Relaxed structures: Fe

Films of Fe with (111) faces were cut to different thicknesses. Each has the bulk's composition, and bare surfaces. The in-plane lattice was held at the bulk's, and all atoms relaxed.

The (111) surface of Fe (Fm-3m), 3.9 Å film, spin-polarized, relaxed in PBEsol (Quantum ESPRESSO):
2
Lattice="2.4076 0 0 -1.2038 2.0851 0 0 0 14.9674" pbc="T T F"
Fe 0 1.39 6.573
Fe 1.204 0.695 8.395
